Relaxed structures: Pb2CGe

Films of Pb2CGe with (11-20) faces were cut to different thicknesses. Each has the bulk's composition, and bare surfaces. Indices refer to the conventional cell of the ordered crystal (R3m). The in-plane lattice was held at the bulk's, and all atoms relaxed.

The (11-20) surface of Pb2CGe (R3m), 4.0 Å film, relaxed in r2SCAN (VASP):
8
Lattice="7.3412 -0.0349 0 -2.2491 6.7215 0 0 0 15.0235" pbc="T T F"
Ge 1.543 6.612 5.869
C -0.886 3.234 6.835
Pb 1.087 4.199 7.124
Pb 6.043 1.018 7.153
Pb 2.211 0.838 7.899
Pb 4.918 4.378 7.871
C -2.01 6.595 8.189
Ge 2.668 3.251 9.154

The (11-20) surface of Pb2CGe (R3m), 6.1 Å film, relaxed in r2SCAN (VASP):
12
Lattice="7.3412 -0.0349 0 -2.2491 6.7215 0 0 0 17.047" pbc="T T F"
Pb 0.443 3.994 5.797
Pb 6.566 0.91 6.688
Ge 1.922 6.035 7.172
C -0.547 3.534 7.876
C 0.29 0.145 8.523
Pb 2.394 0.961 8.523
Ge 1.642 3.695 8.523
Pb 4.516 4.719 8.523
C -0.547 3.534 9.171
Ge 1.922 6.035 9.875
Pb 6.566 0.91 10.359
Pb 0.443 3.994 11.25
